Monoclinic Nb3Mo2WC2N4 from first principles

Nb3Mo2WC2N4 was built from Nb3Mo2CrN6 (C2/m; itself made from MoN by substitution) by replacing 33.3% of the N by C in an ordered pattern, then replacing Cr by W.

Our DFT code relaxed the cell in r2SCAN, with our DFT code's soft PAW datasets, plane waves to 500 eV, Gaussian smearing of 0.1 eV. A copy was also relaxed with the hybrid HSE06 (our DFT code), PBEsol (our DFT code) and the machine-learned potential MACE-MPA-0.

Computing times, on virtual CPUs of a shared AMD EPYC server
Method | k-points | One run
r2SCAN (our DFT code) | 11×11×5 | 3.4 min on 1 CPU
r2SCAN (VASP) | 11×11×5 | not given
PBEsol (our DFT code) | 11×11×5 | 2.2 min on 1 CPU
mTASK (VASP) | 11×11×5 | not given
r2SCAN+rVV10 (our DFT code) | 11×11×5 | 2.1 min on 1 CPU
HSE06 (our DFT code) | 10×10×5 | 1.9 min on 8 CPUs
HSE12s (our DFT code) | 10×10×5 | 2.5 min on 8 CPUs
MACE-MPA-0 | n/a | under 1 s on 1 CPU
One run is the wall time to compute the 12-atom cell from scratch, at fixed geometry with those k-points, plus any analysis of its bands, orbitals and charges, which differs between methods.

The formation energy's elemental references include diamond-cubic C. HSE06 tends to make a metal's bands too wide and its moments too large, so a GGA is often nearer to measurement. The density of states is a broadened average over interpolated bands, and can be 20% or more from the value at the Fermi level itself.

Monoclinic, Cm (No. 8), with a = 12.603 Å, b = 2.909 Å, c = 7.662 Å, β = 115.2°
C 2a (0.1408, 0, 0.026), 2a (0.1905, 0, 0.639)
N 2a (0.5264, 0, 0.308), 2a (0.8081, 0, 0.362), 2a (0.4745, 0, 0.688), 2a (0.8589, 0, 0.976)
W 2a (0.0021, 0, 0.501)
Nb 2a (0.4992, 0, 0.000), 2a (0.1679, 0, 0.334), 2a (0.8335, 0, 0.667)
Mo 2a (0.6677, 0, 0.836), 2a (0.3305, 0, 0.164)

Property | r2SCAN | HSE06 | PBEsol | MACE-MPA-0
Formation energy (eV/atom) | −0.587 | −0.517 | −0.646 | −0.490
Volume per atom (Å³) | 10.59 | 10.39 | 10.40 | 10.70
Bulk modulus (GPa) | n/a | n/a | n/a | 369
Density of states within 0.4 eV of E_F (states/eV per atom) | 0.29 | 0.23 | 0.29 | n/a

It has no band gap in r2SCAN, and the states at the Fermi level are mainly Nb d and Mo d. It has none in HSE06 or HSE12s either.

At 0 K, MACE-MPA-0 finds no imaginary vibration in a supercell of 24 atoms.